Crystal record: Li3Cu2Zn3 (P4mm)

Li3Cu2Zn3 was built from Li3Mn2Zn3 (P4mm; itself made from MnZn3 by substitution) by replacing Mn by Cu.

The geometry is from PBE (VASP, 520 eV cutoff) under symmetry constraints.

Computing times, on virtual CPUs of a shared server
Method | k-points | One run
PBE (VASP) | 9×9×5 | 2.5 min on 2 CPUs
One run is the wall time to compute the 8-atom cell from scratch, at fixed geometry with those k-points, plus any analysis of its bands, orbitals and charges, which differs between methods.

The cell's proportions changed by 23% as it relaxed. A machine-learned potential finds that this structure, once disturbed, distorts and gains at least 30 meV per atom. The density of states is a broadened average over interpolated bands, and can be 20% or more from the value at the Fermi level itself.

Tetragonal, P4mm (No. 99), with a = 4.290 Å, c = 6.021 Å
Li 1b (1/2, 1/2, 0.999), 2c (0, 1/2, 0.252)
Cu 1a (0, 0, 0.985), 1a (0, 0, 0.507)
Zn 1b (1/2, 1/2, 0.500), 2c (0, 1/2, 0.752)

Property | PBE
Formation energy (eV/atom) | −0.099
Volume per atom (Å³) | 13.85
Density of states at E_F (states/eV per atom) | 0.31

It has no band gap in PBE. The machine-learned potential PET-OMat-S has no result, as it relaxes the parent to another structure.